Relaxed structures: Li2NiIn

Films of Li2NiIn with (110) faces were cut to different thicknesses. Each has the bulk's composition, and bare surfaces. The in-plane lattice was held at the bulk's, and all atoms relaxed.

Li2NiIn (F-43m), relaxed in r2SCAN (VASP):
{"group": "F-43m", "cell": {"a": 6.156}, "sites": [["In", "4c", 0.25, 0.25, 0.25], ["Li", "4b", 0, 0, 0.5], ["Li", "4d", 0.25, 0.25, 0.75], ["Ni", "4a", 0, 0, 0]]}

The (110) surface of Li2NiIn (F-43m), 4.3 Å film, relaxed in r2SCAN (VASP):
8
Lattice="6.1556 0 0 0 4.3527 0 0 0 15.1638" pbc="T T F"
Li 1.723 0 6.148
Li 5.996 2.176 6.351
In 4.414 0 6.466
Ni 3.256 2.176 7.076
Ni 0.178 0 8.088
In 1.336 2.176 8.697
Li 2.918 0 8.812
Li 4.801 2.176 9.016

The (110) surface of Li2NiIn (F-43m), 4.3 Å film, relaxed in PBEsol (VASP):
8
Lattice="6.1198 0 0 0 4.3273 0 0 0 15.1638" pbc="T T F"
Li 1.711 0 6.167
Li 5.975 2.164 6.371
In 4.391 0 6.452
Ni 3.223 2.164 7.061
Ni 0.163 0 8.103
In 1.331 2.164 8.712
Li 2.915 0 8.793
Li 4.771 2.164 8.997

The (110) surface of Li2NiIn (F-43m), 6.5 Å film, relaxed in r2SCAN (VASP):
12
Lattice="6.1556 0 0 0 4.3527 0 0 0 17.3276" pbc="T T F"
Li 6.107 2.176 6.314
Li 1.669 0 6.384
In 4.527 0 6.581
Ni 3.181 2.176 6.806
Li 2.928 0 8.664
Ni 6.149 0 8.664
In 1.415 2.176 8.664
Li 4.707 2.176 8.664
Ni 3.181 2.176 10.521
In 4.527 0 10.746
Li 1.669 0 10.943
Li 6.107 2.176 11.013

The (110) surface of Li2NiIn (F-43m), 6.5 Å film, relaxed in PBEsol (VASP):
12
Lattice="6.1198 0 0 0 4.3273 0 0 0 17.3276" pbc="T T F"
Li 6.086 2.164 6.335
Li 1.654 0 6.4
In 4.501 0 6.585
Ni 3.155 2.164 6.806
Li 2.915 0 8.664
Ni 6.111 0 8.664
In 1.407 2.164 8.664
Li 4.672 2.164 8.664
Ni 3.155 2.164 10.522
In 4.501 0 10.742
Li 1.654 0 10.928
Li 6.086 2.164 10.993

The (110) surface of Li2NiIn (F-43m), 8.7 Å film, relaxed in r2SCAN (VASP):
16
Lattice="6.1556 0 0 0 4.3527 0 0 0 19.4914" pbc="T T F"
Li 6.118 2.176 6.348
Li 1.662 0 6.441
In 4.53 0 6.463
Ni 3.211 2.176 6.745
Ni 6.121 0 8.57
In 1.488 2.176 8.639
Li 3.048 0 8.693
Li 4.599 2.176 8.734
Li 1.522 0 10.757
Li 6.126 2.176 10.799
In 4.566 0 10.853
Ni 3.044 2.176 10.921
Ni 0.134 0 12.747
In 1.452 2.176 13.028
Li 3.04 0 13.144
Li 4.74 2.176 13.051

The (110) surface of Li2NiIn (F-43m), 8.7 Å film, relaxed in PBEsol (VASP):
16
Lattice="6.1198 0 0 0 4.3273 0 0 0 19.4914" pbc="T T F"
Li 1.65 0 6.427
Li 6.09 2.164 6.37
In 4.503 0 6.473
Ni 3.181 2.164 6.753
Ni 6.089 0 8.576
Li 3.025 0 8.689
In 1.481 2.164 8.657
Li 4.579 2.164 8.738
Li 1.52 0 10.754
In 4.541 0 10.834
Li 6.085 2.164 10.803
Ni 3.029 2.164 10.915
Ni 0.121 0 12.738
In 1.443 2.164 13.019
Li 3.03 0 13.122
Li 4.71 2.164 13.064

The (110) surface of Li2NiIn (F-43m), 10.8 Å film, relaxed in r2SCAN (VASP):
20
Lattice="6.1556 0 0 0 4.3527 0 0 0 21.6552" pbc="T T F"
Li 6.095 2.176 6.32
Li 1.684 0 6.4
In 4.519 0 6.501
Ni 3.217 2.176 6.772
Ni 6.148 0 8.546
In 1.478 2.176 8.629
Li 3.027 0 8.736
Li 4.641 2.176 8.746
Li 1.471 0 10.828
In 4.639 0 10.828
Li 0.025 2.176 10.828
Ni 3.04 2.176 10.828
Li 3.027 0 12.919
Li 4.641 2.176 12.909
In 1.478 2.176 13.026
Ni 6.148 0 13.109
Ni 3.217 2.176 14.883
In 4.519 0 15.154
Li 1.684 0 15.255
Li 6.095 2.176 15.335

The (110) surface of Li2NiIn (F-43m), 10.8 Å film, relaxed in PBEsol (VASP):
20
Lattice="6.1198 0 0 0 4.3273 0 0 0 21.6552" pbc="T T F"
Li 6.075 2.164 6.342
Li 1.678 0 6.405
In 4.497 0 6.527
Ni 3.19 2.164 6.787
Ni 6.116 0 8.565
In 1.468 2.164 8.649
Li 3.001 0 8.75
Li 4.61 2.164 8.757
Li 1.456 0 10.828
In 4.611 0 10.828
Li 0.016 2.164 10.828
Ni 3.023 2.164 10.828
Li 3.001 0 12.905
Li 4.61 2.164 12.898
In 1.468 2.164 13.007
Ni 6.116 0 13.09
Ni 3.19 2.164 14.868
In 4.497 0 15.128
Li 1.678 0 15.25
Li 6.075 2.164 15.313
